Relaxed structures: Pt6PbAl

In Pt6PbAl, a fraction x of the Pb atoms was replaced by Ga. Every composition used one cell of 16 atoms with 2 of these sites, and the atoms and the lattice relaxed.

Pt6PbAl (P4/mmm), relaxed in revTPSS (VASP):
{"group": "P4/mmm", "cell": {"a": 3.966, "c": 7.963}, "sites": [["Al", "1d", 0.5, 0.5, 0.5], ["Pb", "1c", 0.5, 0.5, 0], ["Pt", "1a", 0, 0, 0], ["Pt", "1b", 0, 0, 0.5], ["Pt", "4i", 0, 0.5, 0.2672]]}

Pt6PbAl (P4/mmm), relaxed in mBEEF (VASP):
{"group": "P4/mmm", "cell": {"a": 3.932, "c": 7.943}, "sites": [["Al", "1d", 0.5, 0.5, 0.5], ["Pb", "1c", 0.5, 0.5, 0], ["Pt", "1a", 0, 0, 0], ["Pt", "1b", 0, 0, 0.5], ["Pt", "4i", 0, 0.5, 0.2696]]}

Pt12GaPbAl2 (I4/mmm), relaxed in PBEsol (VASP):
{"group": "I4/mmm", "cell": {"a": 5.559, "c": 15.702}, "sites": [["Al", "4e", 0, 0, 0.253], ["Ga", "2a", 0, 0, 0], ["Pb", "2b", 0, 0, 0.5], ["Pt", "4c", 0, 0.5, 0], ["Pt", "4d", 0, 0.5, 0.25], ["Pt", "16m", 0.2453, 0.2453, 0.1305]]}

Pt12GaPbAl2 (I4/mmm), relaxed in revTPSS (VASP):
{"group": "I4/mmm", "cell": {"a": 5.557, "c": 15.69}, "sites": [["Al", "4e", 0, 0, 0.2528], ["Ga", "2a", 0, 0, 0], ["Pb", "2b", 0, 0, 0.5], ["Pt", "4c", 0, 0.5, 0], ["Pt", "4d", 0, 0.5, 0.25], ["Pt", "16m", 0.2456, 0.2456, 0.1301]]}

Pt12GaPbAl2 (I4/mmm), relaxed in mBEEF (VASP):
{"group": "I4/mmm", "cell": {"a": 5.507, "c": 15.602}, "sites": [["Al", "4e", 0, 0, 0.2528], ["Ga", "2a", 0, 0, 0], ["Pb", "2b", 0, 0, 0.5], ["Pt", "4c", 0, 0.5, 0], ["Pt", "4d", 0, 0.5, 0.25], ["Pt", "16m", 0.2452, 0.2452, 0.1308]]}

Pt6GaAl (P4/mmm), relaxed in r2SCAN (VASP):
{"group": "P4/mmm", "cell": {"a": 3.901, "c": 7.804}, "sites": [["Al", "1d", 0.5, 0.5, 0.5], ["Ga", "1c", 0.5, 0.5, 0], ["Pt", "1a", 0, 0, 0], ["Pt", "1b", 0, 0, 0.5], ["Pt", "4i", 0, 0.5, 0.2533]]}

Pt6GaAl (P4/mmm), relaxed in PBEsol (VASP):
{"group": "P4/mmm", "cell": {"a": 3.882, "c": 7.762}, "sites": [["Al", "1d", 0.5, 0.5, 0.5], ["Ga", "1c", 0.5, 0.5, 0], ["Pt", "1a", 0, 0, 0], ["Pt", "1b", 0, 0, 0.5], ["Pt", "4i", 0, 0.5, 0.2529]]}

Pt6GaAl (P4/mmm), relaxed in revTPSS (VASP):
{"group": "P4/mmm", "cell": {"a": 3.881, "c": 7.762}, "sites": [["Al", "1d", 0.5, 0.5, 0.5], ["Ga", "1c", 0.5, 0.5, 0], ["Pt", "1a", 0, 0, 0], ["Pt", "1b", 0, 0, 0.5], ["Pt", "4i", 0, 0.5, 0.2525]]}

Pt6GaAl (P4/mmm), relaxed in mBEEF (VASP):
{"group": "P4/mmm", "cell": {"a": 3.847, "c": 7.699}, "sites": [["Al", "1d", 0.5, 0.5, 0.5], ["Ga", "1c", 0.5, 0.5, 0], ["Pt", "1a", 0, 0, 0], ["Pt", "1b", 0, 0, 0.5], ["Pt", "4i", 0, 0.5, 0.253]]}
